Relaxed structures: SnSi3O8

The Si and Sn atoms of SnSi3O8 were arranged in different patterns on the sites that they share. All patterns used one cell of 24 atoms with 8 of these sites, and the atoms and the lattice relaxed.

SnSi3O8 (Imm2), relaxed in PBE (VASP):
{"group": "Imm2", "cell": {"a": 6.242, "b": 6.26, "c": 11.284}, "sites": [["O", "4c", 0.1753, 0.5, 0.2532], ["O", "4c", 0.1882, 0.5, 0.495], ["O", "4c", 0.1992, 0.5, 0.7332], ["O", "4c", 0.203, 0.5, 0.0189], ["O", "4d", 0, 0.184, 0.3724], ["O", "4d", 0, 0.1852, 0.8938], ["O", "4d", 0, 0.1888, 0.1261], ["O", "4d", 0, 0.2065, 0.6094], ["Si", "2a", 0, 0, 0.0083], ["Si", "2a", 0, 0, 0.2461], ["Si", "2a", 0, 0, 0.4971], ["Si", "2b", 0, 0.5, 0.1297], ["Si", "2b", 0, 0.5, 0.3768], ["Si", "2b", 0, 0.5, 0.6136], ["Sn", "2a", 0, 0, 0.7474], ["Sn", "2b", 0, 0.5, 0.8769]]}

SnSi3O8 (Immm), unstable to distortion according to a learned potential, relaxed in PBE (VASP):
{"group": "Immm", "cell": {"a": 6.182, "b": 6.32, "c": 11.296}, "sites": [["O", "4e", 0.2207, 0, 0], ["O", "4f", 0.1864, 0, 0.5], ["O", "8l", 0, 0.313, 0.3706], ["O", "8l", 0, 0.3225, 0.1204], ["O", "8m", 0.2033, 0, 0.2693], ["Si", "2b", 0, 0.5, 0.5], ["Si", "2d", 0, 0.5, 0], ["Si", "4i", 0, 0, 0.3811], ["Si", "4j", 0, 0.5, 0.2462], ["Sn", "4i", 0, 0, 0.1313]]}
